Relaxed structures: InGa3Te2S2

One point defect at a time was put into InGa3Te2S2: Ga vacancy (site 2 of 3); S-on-Te antisite (site 1 of 2); H interstitial. The perfect cell has 32 atoms. Its lattice was held, and the atoms relaxed.

InGa3Te2S2 (P3m1), relaxed in r2SCAN+D3(BJ) (VASP):
{"group": "P3m1", "cell": {"a": 3.909, "c": 16.437}, "sites": [["Ga", "1a", 0, 0, 0.3337], ["Ga", "1c", "2/3", "1/3", 0.676], ["Ga", "1c", "2/3", "1/3", 0.8228], ["In", "1a", 0, 0, 0.1743], ["S", "1c", "2/3", "1/3", 0.105], ["S", "1c", "2/3", "1/3", 0.3895], ["Te", "1a", 0, 0, 0.5952], ["Te", "1a", 0, 0, 0.9035]]}

A neutral Ga vacancy (site 2 of 3) in InGa3Te2S2 (P3m1), 32-atom cell, spin-polarized, relaxed in r2SCAN+D3(BJ) (VASP):
31
Lattice="7.8187 0 0 -3.9094 6.7712 0 0 0 16.4365" pbc="T T T"
Te -1.908 3.352 1.628
Te 2.011 3.352 1.618
Te -3.862 6.743 1.599
Te 0.052 6.745 1.628
Ga 1.993 1.093 2.946
Ga 0.055 4.481 2.939
Ga 3.958 4.496 2.946
Ga 5.924 1.092 2.956
Ga 1.98 1.097 5.379
Ga 5.919 1.095 5.384
Ga 0.053 4.482 5.367
Ga 3.948 4.506 5.379
Te -1.908 3.364 6.685
Te 2.003 3.356 6.711
Te -3.867 6.746 6.739
Te 0.041 6.74 6.685
S 5.314 1.445 9.85
S -0.176 4.614 10.064
S 1.56 1.141 10.595
S 3.7 4.847 10.595
Ga 3.711 0.187 10.888
Ga 5.601 3.462 10.888
Ga 1.725 3.517 11.139
In -3.609 6.597 12.726
In -1.792 3.315 13.469
In 0.141 6.664 13.469
In 2.006 3.355 13.709
S 6.262 0.897 14.18
S 1.987 0.956 14.481
S 4.073 4.571 14.481
S 0.026 4.498 14.793

A neutral Ga vacancy (site 2 of 3) in InGa3Te2S2 (P3m1), 32-atom cell, spin-polarized, relaxed in PBE+D3(BJ) (GPAW):
31
Lattice="7.8472 0 0 -3.9236 6.7959 0 0 0 16.1564" pbc="T T T"
Te -1.939 3.375 1.52
Te 2.003 3.373 1.51
Te -3.899 6.781 1.468
Te 0.03 6.785 1.52
Ga 0.037 4.508 2.848
Ga 1.97 1.103 2.861
Ga 5.932 1.104 2.87
Ga 3.952 4.536 2.861
Ga 1.954 1.111 5.319
Ga 5.926 1.108 5.323
Ga 0.034 4.51 5.296
Ga 3.937 4.546 5.319
Te -1.937 3.391 6.639
Te 0.017 6.776 6.639
Te 1.989 3.381 6.673
Te -3.905 6.784 6.726
S 5.383 1.422 9.625
S -0.152 4.617 9.829
S 1.571 1.123 10.36
S 3.735 4.872 10.36
Ga 3.747 0.163 10.685
Ga 5.655 3.468 10.685
Ga 1.759 3.513 10.933
In -3.609 6.613 12.505
In -1.779 3.313 13.273
In 0.164 6.678 13.273
In 2.042 3.35 13.513
S 6.31 0.886 14.002
S 2.007 0.943 14.291
S 4.11 4.584 14.291
S 0.051 4.5 14.602

A neutral S-on-Te antisite (site 1 of 2) in InGa3Te2S2 (P3m1), 32-atom cell, relaxed in r2SCAN+D3(BJ) (VASP):
{"group": "P3m1", "cell": {"a": 7.819, "c": 16.437}, "sites": [["Ga", "1a", 0, 0, 0.6654], ["Ga", "1b", "1/3", "2/3", 0.1789], ["Ga", "1b", "1/3", "2/3", 0.3255], ["Ga", "3d", 0.3182, 0.1591, 0.3268], ["Ga", "3d", 0.3289, 0.1645, 0.1794], ["Ga", "3d", 0.5001, 0.0003, 0.6655], ["In", "1a", 0, 0, 0.8249], ["In", "3d", 0.5001, 0.0002, 0.825], ["S", "1a", 0, 0, 0.3867], ["S", "1b", "1/3", "2/3", 0.6102], ["S", "1b", "1/3", "2/3", 0.8945], ["S", "3d", 0.3328, 0.1664, 0.6094], ["S", "3d", 0.3333, 0.1666, 0.8944], ["Te", "1a", 0, 0, 0.0954], ["Te", "3d", 0.0006, 0.5003, 0.406], ["Te", "3d", 0.5007, 0.0014, 0.0995]]}

A neutral S-on-Te antisite (site 1 of 2) in InGa3Te2S2 (P3m1), 32-atom cell, relaxed in PBE+D3(BJ) (GPAW):
{"group": "P3m1", "cell": {"a": 7.847, "c": 16.156}, "sites": [["Ga", "1a", 0, 0, 0.6641], ["Ga", "1b", "1/3", "2/3", 0.1759], ["Ga", "1b", "1/3", "2/3", 0.3262], ["Ga", "3d", 0.3191, 0.1595, 0.3282], ["Ga", "3d", 0.3287, 0.1644, 0.1769], ["Ga", "3d", 0.5002, 0.0005, 0.6647], ["In", "1a", 0, 0, 0.8268], ["In", "3d", 0.5001, 0.0002, 0.8274], ["S", "1a", 0, 0, 0.391], ["S", "1b", "1/3", "2/3", 0.6077], ["S", "1b", "1/3", "2/3", 0.8988], ["S", "3d", 0.333, 0.1665, 0.6065], ["S", "3d", 0.333, 0.1665, 0.8986], ["Te", "1a", 0, 0, 0.0902], ["Te", "3d", 0.0008, 0.5004, 0.4097], ["Te", "3d", 0.5008, 0.0017, 0.0943]]}

A neutral H interstitial in InGa3Te2S2 (P3m1), 32-atom cell, relaxed in r2SCAN+D3(BJ) (VASP):
{"group": "P3m1", "cell": {"a": 7.819, "c": 16.437}, "sites": [["Ga", "1a", 0, 0, 0.1764], ["Ga", "1a", 0, 0, 0.3231], ["Ga", "1c", "2/3", "1/3", 0.6425], ["Ga", "3d", 0.0002, 0.5001, 0.3227], ["Ga", "3d", 0.0017, 0.5009, 0.1755], ["Ga", "3d", 0.1635, 0.3271, 0.6587], ["H", "1c", "2/3", "1/3", 0.744], ["In", "1c", "2/3", "1/3", 0.8626], ["In", "3d", 0.1631, 0.3262, 0.8183], ["S", "1a", 0, 0, 0.6018], ["S", "1a", 0, 0, 0.8942], ["S", "3d", 0.0016, 0.5008, 0.6051], ["S", "3d", 0.0202, 0.5101, 0.895], ["Te", "1c", "2/3", "1/3", 0.095], ["Te", "1c", "2/3", "1/3", 0.4035], ["Te", "3d", 0.1662, 0.3323, 0.0947], ["Te", "3d", 0.1668, 0.3337, 0.4036]]}

A neutral H interstitial in InGa3Te2S2 (P3m1), 32-atom cell, relaxed in PBE+D3(BJ) (GPAW):
{"group": "P3m1", "cell": {"a": 7.847, "c": 16.156}, "sites": [["Ga", "1a", 0, 0, 0.1741], ["Ga", "1a", 0, 0, 0.3246], ["Ga", "1c", "2/3", "1/3", 0.6451], ["Ga", "3d", 0.0037, 0.5018, 0.1721], ["Ga", "3d", 0.1636, 0.3272, 0.6571], ["Ga", "3d", 0.5001, 0.0003, 0.3232], ["H", "1c", "2/3", "1/3", 0.7501], ["In", "1c", "2/3", "1/3", 0.8746], ["In", "3d", 0.1627, 0.3254, 0.8198], ["S", "1a", 0, 0, 0.5967], ["S", "1a", 0, 0, 0.8982], ["S", "3d", 0.0007, 0.5004, 0.6012], ["S", "3d", 0.0257, 0.5128, 0.899], ["Te", "1c", "2/3", "1/3", 0.0896], ["Te", "1c", "2/3", "1/3", 0.4069], ["Te", "3d", 0.1655, 0.3309, 0.0886], ["Te", "3d", 0.1672, 0.3344, 0.4071]]}
